Relaxed structures: In4Ga3P2As5

In In4Ga3P2As5, one P atom in 6 (site 2 of 2) was replaced by N or Ge. All runs used one cell of 42 atoms, in which the atoms and the lattice relaxed.

In4Ga3P2As5 (Cm), relaxed in r2SCAN:
{"group": "Cm", "cell": {"a": 7.171, "b": 4.14, "c": 23.933, "beta": 95.74}, "sites": [["As", "2a", 0.1425, 0, 0.4273], ["As", "2a", 0.2136, 0.5, 0.1409], ["As", "2a", 0.2867, 0, 0.86], ["As", "2a", 0.3599, 0.5, 0.5796], ["As", "2a", 0.4308, 0, 0.2923], ["Ga", "2a", 0.3209, 0, 0.9627], ["Ga", "2a", 0.3941, 0.5, 0.6823], ["Ga", "2a", 0.465, 0, 0.395], ["In", "2a", 0.033, 0, 0.0992], ["In", "2a", 0.1062, 0.5, 0.8187], ["In", "2a", 0.1794, 0, 0.5382], ["In", "2a", 0.2503, 0.5, 0.251], ["P", "2a", 0.0704, 0.5, 0.7112], ["P", "2a", 0.4972, 0.5, 0.9917]]}

In4Ga3P2As5 (Cm), relaxed in PBEsol:
{"group": "Cm", "cell": {"a": 7.148, "b": 4.127, "c": 23.88, "beta": 95.74}, "sites": [["As", "2a", 0.1426, 0, 0.4275], ["As", "2a", 0.2136, 0.5, 0.1407], ["As", "2a", 0.2866, 0, 0.86], ["As", "2a", 0.3599, 0.5, 0.5798], ["As", "2a", 0.4308, 0, 0.2924], ["Ga", "2a", 0.3209, 0, 0.9628], ["Ga", "2a", 0.3943, 0.5, 0.6828], ["Ga", "2a", 0.4651, 0, 0.3953], ["In", "2a", 0.0328, 0, 0.0986], ["In", "2a", 0.1061, 0.5, 0.8184], ["In", "2a", 0.1794, 0, 0.5383], ["In", "2a", 0.2502, 0.5, 0.2507], ["P", "2a", 0.0704, 0.5, 0.7112], ["P", "2a", 0.4971, 0.5, 0.9914]]}

In4Ga3P2As5 (started in Cm), relaxed in PBE0:
{"group": "R3m", "cell": {"a": 4.138, "c": 71.453}, "sites": [["As", "3a", 0, 0, 0.1402], ["As", "3a", 0, 0, 0.2864], ["As", "3a", 0, 0, 0.5693], ["As", "3a", 0, 0, 0.7134], ["As", "3a", 0, 0, 0.8575], ["Ga", "3a", 0, 0, 0.1059], ["Ga", "3a", 0, 0, 0.535], ["Ga", "3a", 0, 0, 0.6791], ["In", "3a", 0, 0, 0.2497], ["In", "3a", 0, 0, 0.3937], ["In", "3a", 0, 0, 0.8206], ["In", "3a", 0, 0, 0.9669], ["P", "3a", 0, 0, 0.0027], ["P", "3a", 0, 0, 0.4295]]}

In4Ga3P2As5 (started in Cm), relaxed in HSE06:
{"group": "R3m", "cell": {"a": 4.143, "c": 71.514}, "sites": [["As", "3a", 0, 0, 0.1402], ["As", "3a", 0, 0, 0.2864], ["As", "3a", 0, 0, 0.5693], ["As", "3a", 0, 0, 0.7134], ["As", "3a", 0, 0, 0.8575], ["Ga", "3a", 0, 0, 0.1059], ["Ga", "3a", 0, 0, 0.535], ["Ga", "3a", 0, 0, 0.6791], ["In", "3a", 0, 0, 0.2497], ["In", "3a", 0, 0, 0.3937], ["In", "3a", 0, 0, 0.8206], ["In", "3a", 0, 0, 0.9669], ["P", "3a", 0, 0, 0.0027], ["P", "3a", 0, 0, 0.4295]]}

N substituting for P (site 2 of 2) in In4Ga3P2As5 (Cm), 1 in 6, relaxed in r2SCAN:
42
Lattice="-0.0001 -7.118 -0.0003 6.1642 -3.5589 -0.0005 -2.0562 1.1872 23.6815" pbc="T T T"
In 0.001 -7.109 2.298
In 4.102 -7.123 2.298
In 2.061 -3.563 2.298
As 2.056 -5.931 3.327
As -0.002 -2.372 3.305
As 4.109 -2.374 3.327
In 2.059 -5.928 5.944
In -0.006 -2.369 5.926
In 4.109 -2.378 5.944
As -0.001 -4.741 6.94
As 2.051 -1.188 6.94
As 4.112 -4.747 6.966
Ga 0 -4.743 9.383
Ga 4.111 -4.746 9.418
Ga 2.053 -1.187 9.383
As 0.012 -7.11 10.176
As 4.108 -7.132 10.175
As 2.043 -3.552 10.176
In 0.012 -7.11 12.817
In 4.108 -7.133 12.817
In 2.041 -3.551 12.817
As 2.086 -5.913 13.827
As -0.033 -2.354 13.826
As 4.109 -2.409 13.827
Ga 2.324 -5.775 16.27
Ga 4.109 -2.684 16.27
Ga -0.271 -2.216 16.27
P -0.001 -4.745 16.842
N 4.108 -4.745 16.841
P 2.054 -1.186 16.842
In 4.108 -4.744 19.087
In -0.001 -4.744 19.363
In 2.053 -1.186 19.363
As 4.108 -7.061 20.28
As 2.102 -3.586 20.281
As -0.05 -0.027 20.281
Ga 4.108 -7.084 22.72
Ga 2.081 -3.574 22.721
Ga -0.03 -0.015 22.721
P 4.108 -9.472 23.425
P 2.038 -5.94 23.425
P 0.013 -2.38 23.426

N substituting for P (site 2 of 2) in In4Ga3P2As5 (Cm), 1 in 6, relaxed in PBEsol:
42
Lattice="0 -7.094 -0.0004 6.1436 -3.547 -0.0008 -2.05 1.1836 23.606" pbc="T T T"
In 0.001 -7.084 2.282
In 4.087 -7.1 2.282
In 2.055 -3.551 2.282
As 2.05 -5.911 3.313
As -0.002 -2.364 3.287
As 4.096 -2.367 3.313
In 2.053 -5.908 5.921
In -0.007 -2.361 5.899
In 4.095 -2.371 5.921
As -0.001 -4.724 6.916
As 4.099 -4.731 6.945
As 2.043 -1.184 6.916
Ga -0.001 -4.727 9.356
Ga 4.097 -4.73 9.395
Ga 2.045 -1.183 9.356
As 0.012 -7.085 10.147
As 4.094 -7.109 10.147
As 2.036 -3.54 10.147
In 0.01 -7.086 12.779
In 4.094 -7.106 12.778
In 2.036 -3.54 12.779
As 2.076 -5.894 13.791
As 4.095 -2.398 13.791
As -0.031 -2.347 13.79
Ga 2.318 -5.754 16.231
Ga 4.094 -2.678 16.231
Ga -0.273 -2.207 16.231
P -0.001 -4.729 16.777
N 4.094 -4.728 16.792
P 2.047 -1.182 16.777
In 4.093 -4.728 19.027
In -0.002 -4.728 19.291
In 2.045 -1.181 19.291
As 4.093 -7.038 20.213
As 2.093 -3.573 20.214
As -0.05 -0.026 20.214
Ga 4.093 -7.061 22.651
Ga 2.073 -3.561 22.653
Ga -0.03 -0.014 22.652
P 4.094 -9.439 23.345
P 2.03 -5.92 23.345
P 0.013 -2.372 23.346

N substituting for P (site 2 of 2) in In4Ga3P2As5 (Cm), 1 in 6, relaxed in PBE0:
42
Lattice="-0.0002 -7.1238 -0.0002 6.1691 -3.5617 -0.0003 -2.0572 1.1877 23.5471" pbc="T T T"
In 0.001 -7.116 2.308
In 4.106 -7.128 2.308
In 2.062 -3.565 2.308
As 2.058 -5.936 3.308
As -0.001 -2.374 3.289
As 4.113 -2.376 3.308
In 2.061 -5.933 5.919
In -0.006 -2.371 5.904
In 4.112 -2.38 5.919
As 4.115 -4.75 6.92
As -0.001 -4.746 6.891
As 2.053 -1.188 6.891
Ga -0.001 -4.747 9.328
Ga 2.054 -1.188 9.328
Ga 4.113 -4.749 9.365
As 0.012 -7.115 10.114
As 4.111 -7.139 10.114
As 2.043 -3.554 10.114
In 0.011 -7.116 12.744
In 4.111 -7.137 12.744
In 2.043 -3.554 12.744
As 2.088 -5.917 13.727
As -0.034 -2.355 13.727
As 4.112 -2.412 13.727
Ga 2.327 -5.779 16.156
Ga 4.112 -2.688 16.156
Ga -0.273 -2.217 16.156
P -0.001 -4.749 16.737
N 4.112 -4.749 16.739
P 2.056 -1.187 16.737
In 4.112 -4.749 19.007
In 0 -4.749 19.266
In 2.056 -1.187 19.266
As 4.112 -7.074 20.157
As 2.099 -3.587 20.158
As -0.044 -0.025 20.157
Ga 4.112 -7.091 22.603
Ga 2.084 -3.578 22.605
Ga -0.029 -0.016 22.604
P 4.112 -9.481 23.303
P 2.041 -5.945 23.303
P 0.013 -2.382 23.303

N substituting for P (site 2 of 2) in In4Ga3P2As5 (Cm), 1 in 6, relaxed in HSE06:
42
Lattice="-0.0134 -7.1319 -0.0022 6.1563 -3.5543 -0.0043 -2.0645 1.192 23.6873" pbc="T T T"
In -0.012 -7.124 2.297
In 4.089 -7.129 2.295
In 2.054 -3.566 2.298
As 2.038 -5.935 3.32
As -0.012 -2.373 3.302
As 4.098 -2.367 3.32
In 2.048 -5.937 5.938
In -0.009 -2.375 5.924
In 4.104 -2.375 5.938
As -0.016 -4.748 6.931
As 2.043 -1.183 6.931
As 4.096 -4.745 6.954
Ga -0.01 -4.752 9.384
Ga 4.099 -4.747 9.415
Ga 2.049 -1.185 9.384
As -0.006 -7.121 10.179
As 4.09 -7.136 10.177
As 2.032 -3.553 10.178
In -0.006 -7.121 12.822
In 4.089 -7.136 12.819
In 2.031 -3.553 12.82
As 2.064 -5.915 13.825
As -0.047 -2.353 13.824
As 4.093 -2.4 13.825
Ga 2.309 -5.775 16.279
Ga 4.095 -2.682 16.279
Ga -0.284 -2.216 16.279
P 2.033 -8.313 16.842
P -0.015 -4.752 16.844
N 4.094 -4.744 16.852
In 4.09 -4.741 19.093
In 2.03 -8.311 19.359
In -0.019 -4.75 19.361
As 4.08 -7.061 20.275
As 2.078 -3.58 20.277
As -0.063 -0.018 20.279
Ga 4.085 -7.086 22.723
Ga 2.064 -3.572 22.726
Ga -0.038 -0.01 22.727
P 4.079 -9.477 23.43
P 2.016 -5.941 23.432
P -0.003 -2.378 23.435

Ge substituting for P (site 2 of 2) in In4Ga3P2As5 (Cm), 1 in 6, relaxed in r2SCAN:
42
Lattice="0.0011 -7.1831 0.001 6.2224 -3.5925 0.002 -2.0683 1.1941 23.8382" pbc="T T T"
In 4.152 -7.182 2.365
In 2.073 -3.591 2.364
In 0 -0.003 2.363
As 2.075 -5.987 3.357
As 0.001 -2.395 3.363
As 4.149 -2.395 3.357
In 4.151 -9.577 5.981
In 2.075 -5.988 5.98
In 0.004 -2.396 5.985
As 2.078 -8.381 6.967
As 0.003 -4.791 6.966
As 4.15 -4.79 6.959
Ga 0.003 -4.791 9.419
Ga 4.151 -4.791 9.408
Ga 2.077 -1.199 9.419
As 4.152 -7.18 10.178
As 2.081 -3.596 10.177
As -0.001 -0.004 10.176
In 4.152 -7.17 12.83
In 2.091 -3.601 12.829
In -0.011 -0.009 12.828
As 4.152 -9.56 13.817
As 2.061 -5.998 13.816
As 0.02 -2.406 13.815
Ga 4.153 -9.552 16.303
Ga 2.054 -6.003 16.302
Ga 0.029 -2.411 16.302
P 0.005 -4.791 16.934
Ge 4.152 -4.792 16.924
P 2.078 -1.2 16.934
In 0.005 -4.792 19.495
In 4.154 -4.792 19.53
In 2.079 -1.2 19.495
As 0.012 -7.182 20.518
As 4.154 -7.194 20.519
As 2.073 -3.591 20.518
Ga 0.015 -7.182 22.957
Ga 4.155 -7.196 22.958
Ga 2.073 -3.591 22.956
P 2.087 -5.986 23.649
P 0.001 -2.395 23.648
P 4.154 -2.406 23.649

Ge substituting for P (site 2 of 2) in In4Ga3P2As5 (Cm), 1 in 6, relaxed in PBEsol:
42
Lattice="0.0014 -7.1637 0.0011 6.2061 -3.5831 0.0022 -2.0624 1.1907 23.7395" pbc="T T T"
In 4.141 -7.163 2.346
In 2.067 -3.581 2.345
In 0 -0.003 2.344
As 2.07 -5.971 3.337
As 0.002 -2.389 3.344
As 4.138 -2.388 3.337
In 4.141 -9.551 5.952
In 2.069 -5.973 5.951
In 0.005 -2.39 5.956
As 2.074 -8.359 6.938
As 0.003 -4.779 6.937
As 4.139 -4.777 6.928
Ga 0.004 -4.778 9.388
Ga 4.14 -4.778 9.375
Ga 2.072 -1.196 9.388
As 4.142 -7.161 10.137
As 2.076 -3.586 10.136
As -0.001 -0.005 10.135
In 4.141 -7.15 12.779
In 2.086 -3.592 12.778
In -0.012 -0.01 12.776
As 4.142 -9.534 13.766
As 2.055 -5.982 13.765
As 0.021 -2.4 13.764
Ga 4.143 -9.52 16.247
Ga 2.043 -5.99 16.246
Ga 0.035 -2.408 16.247
Ge 4.142 -4.779 16.844
P 0.005 -4.779 16.862
P 2.073 -1.197 16.862
In 0.006 -4.779 19.412
In 4.143 -4.78 19.446
In 2.074 -1.197 19.412
As 0.012 -7.164 20.431
As 4.143 -7.174 20.432
As 2.069 -3.582 20.43
Ga 0.016 -7.163 22.87
Ga 4.145 -7.177 22.871
Ga 2.068 -3.582 22.869
P 2.083 -5.97 23.544
P 0.001 -2.388 23.542
P 4.144 -2.4 23.544

Ge substituting for P (site 2 of 2) in In4Ga3P2As5 (Cm), 1 in 6, relaxed in HSE06:
42
Lattice="0.0011 -7.1791 0.0004 6.2189 -3.5905 0.0009 -2.0704 1.1954 23.933" pbc="T T T"
In 4.15 -7.178 2.375
In 2.071 -3.589 2.375
In 0 -0.003 2.374
As 2.074 -5.984 3.372
As 0.002 -2.394 3.38
As 4.147 -2.393 3.372
In 4.147 -9.571 5.997
In 2.072 -5.984 5.996
In 0.003 -2.395 6.003
As 2.076 -8.376 6.988
As 0.002 -4.788 6.987
As 4.146 -4.787 6.977
Ga 4.147 -4.787 9.436
Ga 0.002 -4.787 9.451
Ga 2.075 -1.197 9.451
As 4.149 -7.175 10.217
As 2.079 -3.593 10.217
As -0.003 -0.004 10.216
In 4.148 -7.163 12.869
In 2.089 -3.599 12.869
In -0.014 -0.009 12.868
As 4.149 -9.551 13.865
As 2.056 -5.995 13.864
As 0.021 -2.405 13.864
Ga 4.148 -9.545 16.36
Ga 2.05 -5.998 16.36
Ga 0.027 -2.408 16.36
P 0.002 -4.787 17.008
Ge 4.148 -4.788 17.003
P 2.075 -1.198 17.008
In 0.002 -4.787 19.568
In 4.148 -4.788 19.6
In 2.075 -1.198 19.568
As 0.01 -7.177 20.608
As 4.149 -7.189 20.608
As 2.069 -3.587 20.607
Ga 0.014 -7.175 23.052
Ga 4.149 -7.193 23.053
Ga 2.066 -3.586 23.052
P 2.083 -5.981 23.759
P -0.003 -2.391 23.758
P 4.148 -2.403 23.759
